Relaxed structures: Li3PO4

In Li3PO4, a fraction x of the P atoms was replaced by As. Every composition used one cell of 16 atoms with 2 of these sites, and the atoms and the lattice relaxed.

Li3PO4 (Pmn21), relaxed in PBEsol (VASP):
{"group": "Pmn2_1", "cell": {"a": 6.097, "b": 5.229, "c": 4.842}, "sites": [["Li", "2a", 0, 0.8422, 0.51], ["Li", "4b", 0.2471, 0.6728, 0.009], ["O", "2a", 0, 0.1801, 0.6808], ["O", "2a", 0, 0.893, 0.1035], ["O", "4b", 0.209, 0.314, 0.1077], ["P", "2a", 0, 0.1746, 0.0012]]}

Li3PO4 (Pmn21), relaxed in PBE (SIESTA):
{"group": "Pmn2_1", "cell": {"a": 6.186, "b": 5.301, "c": 4.932}, "sites": [["Li", "2a", 0, 0.8451, 0.51], ["Li", "4b", 0.2471, 0.6744, 0.0085], ["O", "2a", 0, 0.1824, 0.6823], ["O", "2a", 0, 0.8945, 0.1029], ["O", "4b", 0.209, 0.3156, 0.1077], ["P", "2a", 0, 0.1764, 0.0012]]}

Li6AsPO8 (Pm), relaxed in PBEsol (VASP) (doubtful):
{"group": "Pm", "cell": {"a": 4.895, "b": 6.197, "c": 5.309, "beta": 90.21}, "sites": [["As", "1b", 0.4987, 0.5, 0.1728], ["Li", "1a", 0.5119, 0, 0.1547], ["Li", "1b", 0.0079, 0.5, 0.8321], ["Li", "2c", 0.0099, 0.2388, 0.3312], ["Li", "2c", 0.5094, 0.244, 0.6733], ["O", "1a", 0.11, 0, 0.105], ["O", "1a", 0.6875, 0, 0.8253], ["O", "1b", 0.1488, 0.5, 0.1814], ["O", "1b", 0.6052, 0.5, 0.866], ["O", "2c", 0.1098, 0.2053, 0.6894], ["O", "2c", 0.6123, 0.2722, 0.3234], ["P", "1a", 0.005, 0, 0.8281]]}

Li6AsPO8 (Pm), relaxed in r2SCAN (our DFT code):
{"group": "Pm", "cell": {"a": 4.881, "b": 6.176, "c": 5.288, "beta": 90.19}, "sites": [["As", "1b", 0.4986, 0.5, 0.173], ["Li", "1a", 0.512, 0, 0.1558], ["Li", "1b", 0.0077, 0.5, 0.8325], ["Li", "2c", 0.0093, 0.2396, 0.3309], ["Li", "2c", 0.5098, 0.2445, 0.6729], ["O", "1a", 0.1093, 0, 0.1045], ["O", "1a", 0.6881, 0, 0.8251], ["O", "1b", 0.1522, 0.5, 0.1814], ["O", "1b", 0.6045, 0.5, 0.8688], ["O", "2c", 0.1096, 0.2049, 0.6895], ["O", "2c", 0.6117, 0.2745, 0.3222], ["P", "1a", 0.0048, 0, 0.8279]]}

Li6AsPO8 (Pm), relaxed in PBE (SIESTA):
{"group": "Pm", "cell": {"a": 4.989, "b": 6.306, "c": 5.393, "beta": 90.22}, "sites": [["As", "1b", 0.4982, 0.5, 0.1744], ["Li", "1a", 0.5126, 0, 0.152], ["Li", "1b", 0.0073, 0.5, 0.836], ["Li", "2c", 0.0096, 0.2386, 0.3295], ["Li", "2c", 0.5093, 0.2437, 0.675], ["O", "1a", 0.1103, 0, 0.1031], ["O", "1a", 0.6896, 0, 0.8235], ["O", "1b", 0.1492, 0.5, 0.1841], ["O", "1b", 0.6035, 0.5, 0.8668], ["O", "2c", 0.1101, 0.2048, 0.6879], ["O", "2c", 0.6118, 0.2718, 0.3246], ["P", "1a", 0.0056, 0, 0.8263]]}

Li3AsO4 (Pmn21), relaxed in PBEsol (VASP):
{"group": "Pmn2_1", "cell": {"a": 6.277, "b": 5.393, "c": 4.963}, "sites": [["As", "2a", 0, 0.1701, 0.0019], ["Li", "2a", 0, 0.8348, 0.5096], ["Li", "4b", 0.2478, 0.669, 0.0095], ["O", "2a", 0, 0.1753, 0.6563], ["O", "2a", 0, 0.869, 0.1125], ["O", "4b", 0.2238, 0.3207, 0.1148]]}
